Computed properties of Nb2O2IBr3 (P1)

This crystal was built from NbOBr2 (C2) by replacing 25% of the Br by I in an ordered pattern.

r2SCAN+D3(BJ): meta-GGA DFT, gave the structure
HSE06+D3(BJ): hybrid DFT, relaxed for itself
rVV10: plane-wave DFT, relaxed for itself

Computing times, on virtual CPUs of a shared AMD EPYC server
Method | k-points | One run
r2SCAN+D3(BJ) | 6×4×6 | 1.9 min on 1 CPU
rVV10 | 6×4×6 | 74 s on 1 CPU
r2SCAN+D3(BJ)-ATM | 6×4×6 | 54 s on 1 CPU
DD-r2SCANH | 4×2×4 | 1.7 min on 1 CPU
HSE06+D3(BJ) | 4×2×4 | 97 s on 1 CPU
One run is the wall time to compute the 8-atom cell from scratch, at fixed geometry with those k-points, plus any analysis of its bands, orbitals and charges, which differs between methods. One run of DD-r2SCANH leaves out the run for its permittivity. Semilocal runs correct the energies, forces and stresses of HSE06+D3(BJ) for a coarse k-mesh, and a single run's time leaves them out.

Spin-orbit coupling is left out of the properties listed below, though the crystal holds I. The formation energy's elemental references include the Br2 molecule and the I2 molecule. HSE06+D3(BJ): In tests on layered crystals, this functional made a layer's own lattice about 1% too small, and put the layers about 3% too close. The HSE06+D3(BJ) k-mesh is coarse, which can put its gap about 0.05 eV off.

The crystal is triclinic (P1). Its primitive cell in extended XYZ format, in Å:
8
Lattice="-0.0017 3.8825 0.0002 -1.7942 0.0009 6.9455 7.1206 -1.9441 0.0301" pbc="T T T"
O 6.579 0.123 1.989
O 5.794 0.121 4.997
I 1.882 0.162 0.48
Br 3.631 2.1 6.537
Br 1.096 0.135 3.996
Br 4.159 2.088 2.97
Nb 6.578 1.943 2.038
Nb 5.82 1.94 4.957

Nb has 3 Br at 2.57 to 2.71, 1 I at 2.86 to 2.87 and 2 O at 1.82 to 2.06 Å.

Property | r2SCAN+D3(BJ) | HSE06+D3(BJ) | rVV10
Band gap (eV) | 1.04 | 1.75 | 0.74
Formation energy (eV/atom) | −1.832 | −1.736 | −1.794
Volume per atom (Å³) | 24.02 | 22.92 | 24.31
Bulk modulus (GPa) | n/a | 37 | 34
Harmonic-mean electron mass (m_e) | n/a | 0.837 | 0.893
Shear modulus (GPa) | n/a | 26 | 22

In r2SCAN+D3(BJ) the gap is indirect; the valence edge is mainly Nb d; the conduction edge is mainly Nb d.

At 0 K, r2SCAN+D3(BJ) finds no imaginary vibration at the zone centre.